Crystal record: MoNi3 (Pm-3n)

This crystal was modelled from WNi3 (Pm-3n) by replacing W by Mo.

Our DFT code relaxed the cell in r2SCAN, with our DFT code's soft PAW datasets, plane waves to 500 eV, Gaussian smearing of 0.1 eV. A copy was also relaxed with the hybrid HSE06 (our DFT code), PBEsol (our DFT code) and the machine-learned potential PET-OMat-S.

Computing times, on virtual CPUs of a shared AMD EPYC server
Method | k-points | One run
r2SCAN (our DFT code) | 9×9×9 | 34 s on 1 CPU
r2SCAN (VASP) | 9×9×9 | not given
PBEsol (our DFT code) | 9×9×9 | 20 s on 1 CPU
r2SCAN-L (VASP) | 9×9×9 | not given
r2SCAN+rVV10 (our DFT code) | 9×9×9 | 18 s on 1 CPU
HISS (our DFT code) | 9×9×9 | 38 s on 12 CPUs
HSE06 (our DFT code) | 9×9×9 | 34 s on 12 CPUs
PET-OMat-S | n/a | under 1 s on 1 CPU
One run is the wall time to compute the 8-atom cell from scratch, at fixed geometry with those k-points, plus any analysis of its bands, orbitals and charges, which differs between methods.

The properties listed below are for a state with no moment on Ni.

Cubic, Pm-3n (No. 223), with a = 4.547 Å
Ni 6c (0, 1/2, 1/4)
Mo 2a (0, 0, 0)

At 0 K, PBEsol finds no imaginary vibration at the zone centre, though PET-OMat-S finds almost no stiffness against one strain.

Property | Method and value
Formation energy (eV/atom) | r2SCAN gives 0.003, HSE06 gives 0.092, PBEsol gives −0.056, PET-OMat-S gives −0.011
Volume per atom (Å³) | r2SCAN gives 11.75, HSE06 gives 11.61, PBEsol gives 11.64, PET-OMat-S gives 12.08
Bulk modulus (GPa) | HSE06 gives 252, PBEsol gives 253
Shear modulus (GPa) | HSE06 gives 66, PBEsol gives 42
Highest TO phonon at Γ (cm⁻¹) | HSE06 gives 408, PBEsol gives 413, PET-OMat-S gives 391

It has no band gap in r2SCAN. It has none in HISS or HSE06 either. The force field EAM disagrees on the bulk modulus, giving 151 GPa.

A sample of this composition has been made, with a cell that fits Fm-3m (quoted by Müller et al., 2026).